Relaxed structures: InGa5N6

The amount of Si in InGa5N6 was varied, by putting it in place of one Ga atom (site 1 of 5) in cells of 36 and 12 atoms. In each cell the atoms and the lattice relaxed.

Si substituting for Ga (site 1 of 5) in InGa5N6 (P3m1), 6.67% Si, relaxed in PBE (Quantum ESPRESSO):
{"group": "P31m", "cell": {"a": 5.655, "c": 16.113}, "sites": [["Ga", "1a", 0, 0, 0.5039], ["Ga", "2b", "1/3", "2/3", 0.5055], ["Ga", "2b", "1/3", "2/3", 0.8276], ["Ga", "3c", 0, 0.3278, 0.9907], ["Ga", "3c", 0, 0.3343, 0.6672], ["Ga", "3c", 0, 0.3346, 0.3429], ["In", "1a", 0, 0, 0.1682], ["In", "2b", "1/3", "2/3", 0.1646], ["N", "1a", 0, 0, 0.0305], ["N", "1a", 0, 0, 0.3828], ["N", "1a", 0, 0, 0.7153], ["N", "2b", "1/3", "2/3", 0.0238], ["N", "2b", "1/3", "2/3", 0.3842], ["N", "2b", "1/3", "2/3", 0.7065], ["N", "3c", 0, 0.3027, 0.863], ["N", "3c", 0, 0.3311, 0.5464], ["N", "3c", 0, 0.336, 0.2226], ["Si", "1a", 0, 0, 0.8267]]}

Si substituting for Ga (site 1 of 5) in InGa5N6 (P3m1), 20% Si, relaxed in PBE (Quantum ESPRESSO):
12
Lattice="3.2607 0 0 -1.6304 -2.8239 0 0 0 -16.0484" pbc="T T T"
Ga 0 -1.883 -15.852
N 0 -1.883 -13.716
Si 0 0 -13.259
N 0 0 -11.47
Ga 0 -1.883 -10.757
N 0 -1.883 -8.825
Ga 0 0 -8.133
N 0 0 -6.193
Ga 0 -1.883 -5.513
N 0 -1.883 -3.587
In 0 0 -2.648
N 0 0 -0.349
